Relaxed structures: TaW5

In TaW5, every Ta atom was replaced by Al, Ti or Nb. Each began in the structure of TaW5, and the atoms and the lattice relaxed within its symmetry.

TaW5 (C2/m), relaxed in PBEsol (our DFT code):
{"group": "C2/m", "cell": {"a": 10.035, "b": 3.17, "c": 6.342, "beta": 108.45}, "sites": [["Ta", "2a", 0, 0, 0], ["W", "2c", 0, 0, 0.5], ["W", "4i", 0.1677, 0.5, 0.8316], ["W", "4i", 0.1685, 0.5, 0.3363]]}

TaW5 (C2/m), relaxed in LDA (VASP):
{"group": "C2/m", "cell": {"a": 9.975, "b": 3.15, "c": 6.304, "beta": 108.45}, "sites": [["Ta", "2a", 0, 0, 0], ["W", "2c", 0, 0, 0.5], ["W", "4i", 0.1676, 0.5, 0.8315], ["W", "4i", 0.1686, 0.5, 0.3364]]}

TaW5 (C2/m), relaxed in vdW-DF3-opt2 (Quantum ESPRESSO):
{"group": "C2/m", "cell": {"a": 10.071, "b": 3.181, "c": 6.366, "beta": 108.45}, "sites": [["Ta", "2a", 0, 0, 0], ["W", "2c", 0, 0, 0.5], ["W", "4i", 0.1677, 0.5, 0.8317], ["W", "4i", 0.1684, 0.5, 0.3362]]}

TaW5 (C2/m), relaxed in r2SCAN+D3(BJ)+SOC (our DFT code):
{"group": "C2/m", "cell": {"a": 10.054, "b": 3.174, "c": 6.354, "beta": 108.47}, "sites": [["Ta", "2a", 0, 0, 0], ["W", "2c", 0, 0, 0.5], ["W", "4i", 0.1681, 0.5, 0.8316], ["W", "4i", 0.1685, 0.5, 0.3365]]}

TaW5 (C2/m), relaxed in HSE06 (our DFT code):
{"group": "C2/m", "cell": {"a": 10.079, "b": 3.179, "c": 6.364, "beta": 108.47}, "sites": [["Ta", "2a", 0, 0, 0], ["W", "2c", 0, 0, 0.5], ["W", "4i", 0.1683, 0.5, 0.8313], ["W", "4i", 0.1687, 0.5, 0.337]]}

TaW5 (C2/m), relaxed in HSE12s (our DFT code):
{"group": "C2/m", "cell": {"a": 10.069, "b": 3.176, "c": 6.357, "beta": 108.47}, "sites": [["Ta", "2a", 0, 0, 0], ["W", "2c", 0, 0, 0.5], ["W", "4i", 0.1684, 0.5, 0.8312], ["W", "4i", 0.1688, 0.5, 0.3372]]}

AlW5 (C2/m), relaxed in LDA (VASP):
{"group": "C2/m", "cell": {"a": 9.806, "b": 3.124, "c": 6.299, "beta": 108.85}, "sites": [["Al", "2a", 0, 0, 0], ["W", "2c", 0, 0, 0.5], ["W", "4i", 0.1676, 0.5, 0.3384], ["W", "4i", 0.1743, 0.5, 0.8338]]}

AlW5 (C2/m), relaxed in vdW-DF3-opt2 (Quantum ESPRESSO):
{"group": "C2/m", "cell": {"a": 9.898, "b": 3.157, "c": 6.364, "beta": 108.87}, "sites": [["Al", "2a", 0, 0, 0], ["W", "2c", 0, 0, 0.5], ["W", "4i", 0.1675, 0.5, 0.3381], ["W", "4i", 0.174, 0.5, 0.8338]]}

AlW5 (C2/m), relaxed in r2SCAN+D3(BJ)+SOC (our DFT code):
{"group": "C2/m", "cell": {"a": 9.86, "b": 3.153, "c": 6.335, "beta": 108.8}, "sites": [["Al", "2a", 0, 0, 0], ["W", "2c", 0, 0, 0.5], ["W", "4i", 0.1676, 0.5, 0.3378], ["W", "4i", 0.1737, 0.5, 0.834]]}

AlW5 (C2/m), relaxed in HSE12s (our DFT code):
{"group": "C2/m", "cell": {"a": 9.871, "b": 3.152, "c": 6.352, "beta": 108.94}, "sites": [["Al", "2a", 0, 0, 0], ["W", "2c", 0, 0, 0.5], ["W", "4i", 0.1678, 0.5, 0.3391], ["W", "4i", 0.175, 0.5, 0.8335]]}

TiW5 (C2/m), relaxed in r2SCAN (our DFT code):
{"group": "C2/m", "cell": {"a": 10.026, "b": 3.161, "c": 6.32, "beta": 108.54}, "sites": [["Ti", "2a", 0, 0, 0], ["W", "2c", 0, 0, 0.5], ["W", "4i", 0.1684, 0.5, 0.3359], ["W", "4i", 0.1691, 0.5, 0.8335]]}

TiW5 (C2/m), relaxed in PBEsol (our DFT code):
{"group": "C2/m", "cell": {"a": 9.965, "b": 3.145, "c": 6.289, "beta": 108.53}, "sites": [["Ti", "2a", 0, 0, 0], ["W", "2c", 0, 0, 0.5], ["W", "4i", 0.1681, 0.5, 0.335], ["W", "4i", 0.1684, 0.5, 0.8338]]}

TiW5 (C2/m), relaxed in HSE06 (our DFT code):
{"group": "C2/m", "cell": {"a": 10.017, "b": 3.155, "c": 6.307, "beta": 108.62}, "sites": [["Ti", "2a", 0, 0, 0], ["W", "2c", 0, 0, 0.5], ["W", "4i", 0.1686, 0.5, 0.3362], ["W", "4i", 0.1695, 0.5, 0.8335]]}

TiW5 (C2/m), relaxed in HSE12s (our DFT code):
{"group": "C2/m", "cell": {"a": 10.009, "b": 3.151, "c": 6.3, "beta": 108.65}, "sites": [["Ti", "2a", 0, 0, 0], ["W", "2c", 0, 0, 0.5], ["W", "4i", 0.1686, 0.5, 0.3365], ["W", "4i", 0.1698, 0.5, 0.8335]]}

TiW5 (C2/m), relaxed in LDA (SIESTA):
{"group": "C2/m", "cell": {"a": 9.903, "b": 3.126, "c": 6.253, "beta": 108.53}, "sites": [["Ti", "2a", 0, 0, 0], ["W", "2c", 0, 0, 0.5], ["W", "4i", 0.168, 0.5, 0.3347], ["W", "4i", 0.1682, 0.5, 0.834]]}

NbW5 (C2/m), relaxed in r2SCAN (our DFT code):
{"group": "C2/m", "cell": {"a": 10.089, "b": 3.185, "c": 6.374, "beta": 108.45}, "sites": [["Nb", "2a", 0, 0, 0], ["W", "2c", 0, 0, 0.5], ["W", "4i", 0.1674, 0.5, 0.8315], ["W", "4i", 0.1689, 0.5, 0.3365]]}

NbW5 (C2/m), relaxed in PBEsol (our DFT code):
{"group": "C2/m", "cell": {"a": 10.035, "b": 3.167, "c": 6.34, "beta": 108.44}, "sites": [["Nb", "2a", 0, 0, 0], ["W", "2c", 0, 0, 0.5], ["W", "4i", 0.1671, 0.5, 0.8318], ["W", "4i", 0.1687, 0.5, 0.336]]}

NbW5 (C2/m), relaxed in HSE06 (our DFT code):
{"group": "C2/m", "cell": {"a": 10.08, "b": 3.176, "c": 6.358, "beta": 108.43}, "sites": [["Nb", "2a", 0, 0, 0], ["W", "2c", 0, 0, 0.5], ["W", "4i", 0.1676, 0.5, 0.8316], ["W", "4i", 0.1687, 0.5, 0.3364]]}

NbW5 (C2/m), relaxed in HSE12s (our DFT code):
{"group": "C2/m", "cell": {"a": 10.069, "b": 3.172, "c": 6.351, "beta": 108.43}, "sites": [["Nb", "2a", 0, 0, 0], ["W", "2c", 0, 0, 0.5], ["W", "4i", 0.1677, 0.5, 0.8315], ["W", "4i", 0.1688, 0.5, 0.3366]]}

NbW5 (C2/m), relaxed in LDA (SIESTA):
{"group": "C2/m", "cell": {"a": 9.978, "b": 3.151, "c": 6.306, "beta": 108.45}, "sites": [["Nb", "2a", 0, 0, 0], ["W", "2c", 0, 0, 0.5], ["W", "4i", 0.1671, 0.5, 0.8317], ["W", "4i", 0.1687, 0.5, 0.3361]]}
